Relaxed structures: Ti12AgZn3

In Ti12AgZn3, one Zn atom in 6 (site 1 of 2) was replaced by Li or Ga. All runs used one cell of 32 atoms, in which the atoms and the lattice relaxed.

Ti12AgZn3 (P4/mmm), relaxed in HISS:
{"group": "P4/mmm", "cell": {"a": 4.018, "c": 16.191}, "sites": [["Ag", "1c", 0.5, 0.5, 0], ["Ti", "1a", 0, 0, 0], ["Ti", "1b", 0, 0, 0.5], ["Ti", "2g", 0, 0, 0.2503], ["Ti", "4i", 0, 0.5, 0.1293], ["Ti", "4i", 0, 0.5, 0.3765], ["Zn", "1d", 0.5, 0.5, 0.5], ["Zn", "2h", 0.5, 0.5, 0.2518]]}

Li substituting for Zn (site 1 of 2) in Ti12AgZn3 (P4/mmm), 1 in 6, relaxed in r2SCAN:
{"group": "I4/mmm", "cell": {"a": 5.689, "c": 32.28}, "sites": [["Ag", "4e", 0, 0, 0.25], ["Li", "2b", 0, 0, 0.5], ["Ti", "4c", 0, 0.5, 0], ["Ti", "4d", 0, 0.5, 0.25], ["Ti", "8g", 0, 0.5, 0.1243], ["Ti", "16m", 0.2487, 0.2487, 0.0623], ["Ti", "16m", 0.2499, 0.2499, 0.1852], ["Zn", "2a", 0, 0, 0], ["Zn", "4e", 0, 0, 0.1243], ["Zn", "4e", 0, 0, 0.3762]]}

Li substituting for Zn (site 1 of 2) in Ti12AgZn3 (P4/mmm), 1 in 6, relaxed in PBEsol:
{"group": "I4/mmm", "cell": {"a": 5.628, "c": 31.968}, "sites": [["Ag", "4e", 0, 0, 0.25], ["Li", "2b", 0, 0, 0.5], ["Ti", "4c", 0, 0.5, 0], ["Ti", "4d", 0, 0.5, 0.25], ["Ti", "8g", 0, 0.5, 0.1241], ["Ti", "16m", 0.2487, 0.2487, 0.0622], ["Ti", "16m", 0.25, 0.25, 0.1851], ["Zn", "2a", 0, 0, 0], ["Zn", "4e", 0, 0, 0.1241], ["Zn", "4e", 0, 0, 0.3763]]}

Li substituting for Zn (site 1 of 2) in Ti12AgZn3 (P4/mmm), 1 in 6, relaxed in HSE06:
{"group": "I4/mmm", "cell": {"a": 5.703, "c": 32.292}, "sites": [["Ag", "4e", 0, 0, 0.2499], ["Li", "2b", 0, 0, 0.5], ["Ti", "4c", 0, 0.5, 0], ["Ti", "4d", 0, 0.5, 0.25], ["Ti", "8g", 0, 0.5, 0.1252], ["Ti", "16m", 0.2497, 0.2497, 0.4379], ["Ti", "16m", 0.2499, 0.2499, 0.3146], ["Zn", "2a", 0, 0, 0], ["Zn", "4e", 0, 0, 0.1243], ["Zn", "4e", 0, 0, 0.376]]}

Li substituting for Zn (site 1 of 2) in Ti12AgZn3 (P4/mmm), 1 in 6, relaxed in HISS:
{"group": "I4/mmm", "cell": {"a": 5.694, "c": 32.345}, "sites": [["Ag", "4e", 0, 0, 0.2499], ["Li", "2b", 0, 0, 0.5], ["Ti", "4c", 0, 0.5, 0], ["Ti", "4d", 0, 0.5, 0.25], ["Ti", "8g", 0, 0.5, 0.1253], ["Ti", "16m", 0.2496, 0.2496, 0.4378], ["Ti", "16m", 0.2499, 0.2499, 0.3145], ["Zn", "2a", 0, 0, 0], ["Zn", "4e", 0, 0, 0.1243], ["Zn", "4e", 0, 0, 0.376]]}

Ga substituting for Zn (site 1 of 2) in Ti12AgZn3 (P4/mmm), 1 in 6, relaxed in r2SCAN:
{"group": "I4/mmm", "cell": {"a": 5.678, "c": 32.272}, "sites": [["Ag", "4e", 0, 0, 0.25], ["Ga", "2b", 0, 0, 0.5], ["Ti", "4c", 0, 0.5, 0], ["Ti", "4d", 0, 0.5, 0.25], ["Ti", "8g", 0, 0.5, 0.124], ["Ti", "16m", 0.2491, 0.2491, 0.4382], ["Ti", "16m", 0.25, 0.25, 0.185], ["Zn", "2a", 0, 0, 0], ["Zn", "4e", 0, 0, 0.1239], ["Zn", "4e", 0, 0, 0.3759]]}

Ga substituting for Zn (site 1 of 2) in Ti12AgZn3 (P4/mmm), 1 in 6, relaxed in PBEsol:
{"group": "I4/mmm", "cell": {"a": 5.619, "c": 31.963}, "sites": [["Ag", "4e", 0, 0, 0.25], ["Ga", "2b", 0, 0, 0.5], ["Ti", "4c", 0, 0.5, 0], ["Ti", "4d", 0, 0.5, 0.25], ["Ti", "8g", 0, 0.5, 0.1239], ["Ti", "16m", 0.2492, 0.2492, 0.4383], ["Ti", "16m", 0.2499, 0.2499, 0.1849], ["Zn", "2a", 0, 0, 0], ["Zn", "4e", 0, 0, 0.1237], ["Zn", "4e", 0, 0, 0.376]]}

Ga substituting for Zn (site 1 of 2) in Ti12AgZn3 (P4/mmm), 1 in 6, relaxed in HSE06:
{"group": "I4/mmm", "cell": {"a": 5.69, "c": 32.328}, "sites": [["Ag", "4e", 0, 0, 0.25], ["Ga", "2b", 0, 0, 0.5], ["Ti", "4c", 0, 0.5, 0], ["Ti", "4d", 0, 0.5, 0.25], ["Ti", "8g", 0, 0.5, 0.1248], ["Ti", "16m", 0.2478, 0.2478, 0.4384], ["Ti", "16m", 0.2499, 0.2499, 0.3148], ["Zn", "2a", 0, 0, 0], ["Zn", "4e", 0, 0, 0.124], ["Zn", "4e", 0, 0, 0.3756]]}

Ga substituting for Zn (site 1 of 2) in Ti12AgZn3 (P4/mmm), 1 in 6, relaxed in HISS:
{"group": "I4/mmm", "cell": {"a": 5.678, "c": 32.397}, "sites": [["Ag", "4e", 0, 0, 0.25], ["Ga", "2b", 0, 0, 0.5], ["Ti", "4c", 0, 0.5, 0], ["Ti", "4d", 0, 0.5, 0.25], ["Ti", "8g", 0, 0.5, 0.1248], ["Ti", "16m", 0.2489, 0.2489, 0.4384], ["Ti", "16m", 0.25, 0.25, 0.3147], ["Zn", "2a", 0, 0, 0], ["Zn", "4e", 0, 0, 0.1241], ["Zn", "4e", 0, 0, 0.3756]]}
